Relaxed structures: Zr3Pd3Zn2Al

In Zr3Pd3Zn2Al, one Zn atom in 12 was replaced by Cu or Ga. All runs used one cell of 54 atoms, in which the atoms and the lattice relaxed.

Zr3Pd3Zn2Al (Cm), relaxed in r2SCAN:
{"group": "Cm", "cell": {"a": 7.127, "b": 12.554, "c": 3.497, "beta": 90.0}, "sites": [["Al", "2a", 0.1504, 0.5, 0.5001], ["Pd", "2a", 0.3969, 0, 0.0002], ["Pd", "4b", 0.3906, 0.3368, 0.4999], ["Zn", "4b", 0.264, 0.1352, 0.5001], ["Zr", "2a", 0, 0, 0.9995], ["Zr", "4b", 0.0928, 0.2965, 0.0001]]}

Zr3Pd3Zn2Al (Cm), relaxed in PBEsol:
{"group": "Cm", "cell": {"a": 7.142, "b": 12.529, "c": 3.415, "beta": 90.08}, "sites": [["Al", "2a", 0.1553, 0.5, 0.5004], ["Pd", "2a", 0.397, 0, 0.0002], ["Pd", "4b", 0.3908, 0.3367, 0.4999], ["Zn", "4b", 0.2615, 0.1368, 0.5], ["Zr", "2a", 0.005, 0, 0.9997], ["Zr", "4b", 0.0902, 0.2981, 0]]}

Zr3Pd3Zn2Al (Cm), relaxed in HSE06:
{"group": "Cm", "cell": {"a": 7.143, "b": 12.597, "c": 3.484, "beta": 90.02}, "sites": [["Al", "2a", 0.349, 0, 0.5], ["Pd", "2a", 0.1009, 0.5, 0.0001], ["Pd", "4b", 0.1101, 0.1632, 0.4999], ["Zn", "4b", 0.2366, 0.3653, 0.5001], ["Zr", "2a", 0.0017, 0, 0.9995], ["Zr", "4b", 0.4063, 0.2038, 0.0002]]}

Cu substituting for Zn in Zr3Pd3Zn2Al (Cm), 1 in 12, relaxed in r2SCAN:
54
Lattice="-6.969 -0.0078 7.1347 -6.9638 -6.2797 -3.5559 6.9638 -6.2874 3.5694" pbc="T T T"
Zr -6.936 -6.258 -3.507
Zn -5.217 -7.988 -1.661
Cu -5.224 -4.53 -1.695
Pd -1.732 -10.518 -0.762
Pd -1.725 -2.05 -0.773
Pd -6.962 -6.292 -0.714
Pd -3.477 -6.282 -0.727
Zr -3.506 -3.744 0.626
Zr 0.016 -8.858 0.681
Zr -3.48 -8.846 0.673
Zr -0.005 -3.725 0.671
Al -8.721 -6.287 1.089
Al -5.212 -6.296 1.082
Al -1.746 -6.289 1.092
Al 1.738 -6.283 1.058
Zn -1.744 -10.874 1.896
Zn -1.753 -1.706 1.884
Pd -8.73 -8.332 2.798
Pd -5.218 -8.339 2.801
Pd -1.737 -8.344 2.795
Pd 1.732 -8.311 2.795
Pd -8.704 -4.239 2.79
Pd -5.22 -4.241 2.789
Pd -1.759 -4.232 2.785
Pd 1.739 -4.239 2.789
Zr -10.475 -6.261 3.612
Zr -6.974 -6.291 3.559
Zr -3.485 -6.289 3.58
Zr -0.009 -6.281 3.576
Zr 3.484 -6.291 3.565
Zr -6.969 -10.01 4.234
Zr -3.481 -10.017 4.242
Zr 0.025 -10.044 4.202
Zr -6.96 -2.562 4.228
Zr -3.496 -2.556 4.227
Zr -0.003 -2.56 4.234
Zn -8.706 -4.583 5.448
Zn -1.747 -4.575 5.444
Zn 1.736 -4.59 5.449
Zn -8.715 -7.997 5.458
Zn -5.225 -7.974 5.467
Zn -1.729 -8.007 5.451
Zn 1.73 -7.993 5.454
Zn -5.225 -4.6 5.46
Pd -5.23 -10.512 6.347
Pd -6.992 -6.29 6.4
Pd -3.453 -6.292 6.41
Pd -0.017 -6.284 6.399
Pd 3.474 -6.29 6.399
Pd -5.228 -2.056 6.364
Zr -3.494 -8.865 7.819
Zr -3.486 -3.74 7.8
Al -1.724 -6.298 8.237
Al 1.728 -6.295 8.216

Cu substituting for Zn in Zr3Pd3Zn2Al (Cm), 1 in 12, relaxed in PBEsol:
54
Lattice="-6.8184 -0.0068 7.1471 -6.8092 -6.2642 -3.5589 6.809 -6.2706 3.5706" pbc="T T T"
Zr -6.783 -6.242 -3.482
Zn -5.103 -7.989 -1.683
Cu -5.11 -4.502 -1.716
Pd -1.694 -10.488 -0.762
Pd -1.687 -2.048 -0.771
Pd -6.802 -6.275 -0.714
Pd -3.412 -6.265 -0.725
Zr -3.428 -3.749 0.609
Zr -3.406 -8.804 0.656
Zr 0.013 -8.816 0.662
Zr -0.004 -3.736 0.654
Al -8.525 -6.271 1.124
Al -5.101 -6.278 1.124
Al -1.708 -6.273 1.118
Al 1.706 -6.268 1.098
Zn -1.709 -10.828 1.882
Zn -1.713 -1.719 1.871
Pd -8.54 -8.312 2.807
Pd -5.105 -8.32 2.807
Pd -1.701 -8.324 2.799
Pd 1.694 -8.294 2.797
Pd -8.51 -4.226 2.799
Pd -5.108 -4.226 2.794
Pd -1.722 -4.22 2.79
Pd 1.702 -4.226 2.794
Zr -6.821 -6.277 3.605
Zr -3.409 -6.272 3.617
Zr -0.009 -6.264 3.611
Zr 3.408 -6.275 3.605
Zr -10.246 -6.242 3.65
Zr -6.82 -10 4.223
Zr -3.406 -10.01 4.23
Zr 0.022 -10.031 4.186
Zr -6.809 -2.535 4.219
Zr -3.421 -2.53 4.214
Zr -0.007 -2.536 4.221
Zn -1.693 -8.002 5.442
Zn 1.689 -7.99 5.441
Zn -8.513 -4.556 5.446
Zn 1.696 -4.558 5.439
Zn -1.713 -4.546 5.436
Zn -8.527 -7.989 5.454
Zn -5.11 -7.976 5.457
Zn -5.111 -4.566 5.45
Pd -5.12 -10.483 6.358
Pd -6.83 -6.274 6.415
Pd -3.384 -6.277 6.419
Pd -0.016 -6.267 6.409
Pd 3.392 -6.274 6.409
Pd -5.116 -2.051 6.375
Zr -3.418 -8.825 7.811
Zr -3.413 -3.747 7.794
Al -1.692 -6.28 8.277
Al 1.687 -6.276 8.26

Cu substituting for Zn in Zr3Pd3Zn2Al (Cm), 1 in 12, relaxed in HSE06:
54
Lattice="-6.9451 -0.0094 7.1503 -6.9411 -6.2983 -3.5634 6.9409 -6.3073 3.5796" pbc="T T T"
Zr -6.915 -6.277 -3.526
Zn -5.2 -8.006 -1.667
Cu -5.209 -4.549 -1.705
Pd -1.725 -10.55 -0.768
Pd -1.721 -2.056 -0.78
Pd -6.939 -6.309 -0.701
Pd -3.466 -6.3 -0.712
Zr -3.491 -3.754 0.635
Zr -3.468 -8.874 0.68
Zr 0.017 -8.892 0.69
Zr -0.005 -3.73 0.679
Al -8.697 -6.308 1.094
Al -5.195 -6.317 1.089
Al -1.736 -6.309 1.098
Al 1.73 -6.302 1.071
Zn -1.745 -10.914 1.898
Zn -1.75 -1.705 1.884
Pd -8.7 -8.359 2.801
Pd -5.201 -8.365 2.802
Pd -1.73 -8.37 2.799
Pd 1.726 -8.337 2.8
Pd -8.677 -4.252 2.792
Pd -5.203 -4.255 2.789
Pd 1.731 -4.251 2.792
Pd -1.75 -4.246 2.789
Zr -10.439 -6.281 3.613
Zr -6.951 -6.311 3.551
Zr -3.474 -6.309 3.575
Zr -0.009 -6.302 3.577
Zr 3.472 -6.31 3.558
Zr 0.022 -10.072 4.22
Zr -6.936 -2.574 4.244
Zr -3.484 -2.571 4.243
Zr -6.944 -10.04 4.251
Zr -3.469 -10.044 4.256
Zr -0.002 -2.572 4.25
Zn -8.682 -8.015 5.467
Zn -5.208 -7.997 5.474
Zn -1.725 -8.023 5.465
Zn 1.727 -8.016 5.463
Zn -8.67 -4.605 5.457
Zn -5.211 -4.618 5.467
Zn -1.741 -4.6 5.457
Zn 1.734 -4.609 5.456
Pd -5.21 -10.546 6.356
Pd -6.962 -6.311 6.432
Pd -3.449 -6.311 6.442
Pd -0.008 -6.305 6.432
Pd 3.458 -6.312 6.43
Pd -5.209 -2.063 6.375
Zr -3.482 -8.899 7.845
Zr -3.474 -3.748 7.826
Al 1.727 -6.318 8.244
Al -1.717 -6.321 8.255

Ga substituting for Zn in Zr3Pd3Zn2Al (Cm), 1 in 12, relaxed in r2SCAN:
54
Lattice="-7.0053 0 7.1218 -7.0072 -6.2734 -3.5628 7.0077 -6.2742 3.5633" pbc="T T T"
Zn -5.255 -7.99 -1.697
Ga -5.252 -4.572 -1.688
Pd -1.747 -10.496 -0.777
Pd -1.757 -2.048 -0.777
Pd -6.96 -6.262 -0.743
Pd -3.547 -6.261 -0.749
Zr -0.01 -0.011 -0.006
Zr -3.51 -8.832 0.656
Zr -0.019 -8.814 0.664
Zr -3.496 -3.708 0.679
Zr -0.002 -3.73 0.659
Al -8.738 -6.275 1.043
Al -1.779 -6.275 1.048
Al -5.251 -6.271 1.103
Al 1.766 -6.281 1.077
Zn -1.77 -10.865 1.891
Zn -1.735 -1.68 1.894
Pd -8.757 -8.316 2.781
Pd -5.244 -8.322 2.787
Pd -1.771 -8.319 2.777
Pd 1.767 -8.329 2.774
Pd -8.743 -4.23 2.78
Pd -5.262 -4.223 2.788
Pd -1.746 -4.227 2.779
Pd 1.749 -4.232 2.78
Zr -10.505 -6.278 3.532
Zr -0.003 -6.284 3.542
Zr -7.008 -6.28 3.575
Zr -3.499 -6.267 3.575
Zr 3.503 -6.273 3.567
Zr -7.009 -9.98 4.226
Zr -3.501 -10.001 4.234
Zr -0.004 -9.984 4.225
Zr -7.009 -2.554 4.225
Zr -3.498 -2.557 4.225
Zr 0.004 -2.552 4.225
Zn -5.246 -7.975 5.447
Zn -1.746 -7.968 5.439
Zn 1.747 -7.975 5.436
Zn -8.746 -4.59 5.448
Zn -5.253 -4.577 5.443
Zn -1.74 -4.578 5.442
Zn 1.751 -4.576 5.442
Zn -8.776 -7.954 5.451
Pd -5.254 -2.05 6.337
Pd -5.267 -10.5 6.352
Pd -6.99 -6.279 6.398
Pd -3.498 -6.272 6.39
Pd 0.01 -6.274 6.383
Pd 3.482 -6.281 6.399
Zr -3.484 -8.82 7.769
Zr -3.497 -3.725 7.782
Al -1.743 -6.269 8.192
Al 1.737 -6.269 8.203

Ga substituting for Zn in Zr3Pd3Zn2Al (Cm), 1 in 12, relaxed in PBEsol:
54
Lattice="-6.8346 0.0006 7.148 -6.8309 -6.2645 -3.571 6.831 -6.2642 3.5701" pbc="T T T"
Zr -6.84 -6.272 -3.544
Zn -5.122 -7.995 -1.719
Ga -5.119 -4.553 -1.705
Pd -1.712 -10.479 -0.778
Pd -1.71 -2.046 -0.779
Pd -6.793 -6.254 -0.742
Pd -3.449 -6.255 -0.746
Zr -3.423 -8.793 0.642
Zr -0.017 -8.784 0.642
Zr -0.003 -3.744 0.643
Zr -3.41 -3.726 0.661
Al -8.521 -6.264 1.092
Al -5.122 -6.261 1.138
Al -1.73 -6.265 1.097
Al 1.718 -6.269 1.111
Zn -1.724 -10.824 1.875
Zn -1.695 -1.701 1.878
Pd -8.532 -8.307 2.794
Pd -5.124 -8.31 2.8
Pd -1.72 -8.309 2.789
Pd 1.715 -8.319 2.783
Pd -8.535 -4.22 2.794
Pd -5.128 -4.215 2.803
Pd -1.708 -4.217 2.791
Pd 1.71 -4.222 2.789
Zr -10.243 -6.275 3.59
Zr -6.834 -6.266 3.626
Zr -3.414 -6.261 3.623
Zr -0.003 -6.269 3.595
Zr 3.412 -6.265 3.611
Zr -6.836 -9.991 4.225
Zr -3.418 -10.001 4.222
Zr -0.006 -9.992 4.222
Zr -6.838 -2.529 4.22
Zr -3.414 -2.531 4.223
Zr 0.003 -2.528 4.212
Zn -8.558 -7.969 5.449
Zn -5.121 -7.982 5.447
Zn -1.706 -7.978 5.437
Zn 1.701 -7.982 5.434
Zn -8.535 -4.556 5.448
Zn -5.127 -4.551 5.445
Zn -1.7 -4.548 5.44
Zn 1.704 -4.547 5.44
Pd -5.13 -10.482 6.377
Pd -6.827 -6.269 6.42
Pd -3.411 -6.263 6.411
Pd 0.002 -6.264 6.405
Pd 3.397 -6.269 6.414
Pd -5.132 -2.049 6.36
Zr -3.404 -8.783 7.778
Zr -3.415 -3.737 7.784
Al -1.706 -6.259 8.257
Al 1.695 -6.259 8.259

Ga substituting for Zn in Zr3Pd3Zn2Al (Cm), 1 in 12, relaxed in HSE06:
54
Lattice="-6.9646 -0.0003 7.1407 -6.9684 -6.299 -3.5738 6.9689 -6.3002 3.575" pbc="T T T"
Zn -5.225 -8.022 -1.71
Ga -5.222 -4.59 -1.704
Pd -1.739 -10.538 -0.784
Pd -1.744 -2.057 -0.785
Pd -6.906 -6.283 -0.733
Pd -3.545 -6.282 -0.738
Zr -3.491 -8.871 0.663
Zr -0.019 -8.851 0.67
Zr -3.477 -3.72 0.684
Zr -0.003 -3.747 0.666
Al -8.682 -6.301 1.047
Al -5.222 -6.298 1.118
Al -1.777 -6.303 1.051
Al 1.759 -6.308 1.088
Zn -1.755 -10.915 1.892
Zn -1.721 -1.681 1.896
Pd -8.708 -8.35 2.783
Pd -5.214 -8.358 2.792
Pd -1.762 -8.355 2.779
Pd 1.757 -8.367 2.775
Pd 1.742 -4.251 2.783
Pd -8.691 -4.247 2.78
Pd -5.233 -4.24 2.79
Pd -1.738 -4.244 2.78
Zr -10.447 -6.303 3.525
Zr -0.003 -6.311 3.537
Zr -6.967 -6.306 3.578
Zr -3.478 -6.293 3.58
Zr 3.487 -6.302 3.569
Zr -6.969 -10.015 4.246
Zr 0 -10.026 4.24
Zr -6.969 -2.568 4.241
Zr -3.477 -2.569 4.24
Zr 0.006 -2.563 4.242
Zr -3.479 -10.04 4.252
Zn -1.733 -7.998 5.448
Zn 1.736 -8.004 5.446
Zn -8.731 -7.979 5.463
Zn -5.214 -8.006 5.457
Zn -8.701 -4.615 5.457
Zn -5.221 -4.598 5.452
Zn -1.727 -4.601 5.452
Zn 1.74 -4.599 5.454
Pd -5.226 -2.06 6.347
Pd -5.237 -10.542 6.368
Pd -6.946 -6.305 6.432
Pd -3.478 -6.299 6.423
Pd 0.012 -6.301 6.418
Pd 3.46 -6.307 6.434
Zr -3.462 -8.857 7.795
Zr -3.475 -3.741 7.807
Al -1.732 -6.295 8.222
Al 1.726 -6.295 8.233
Zr -0.003 -6.31 10.702
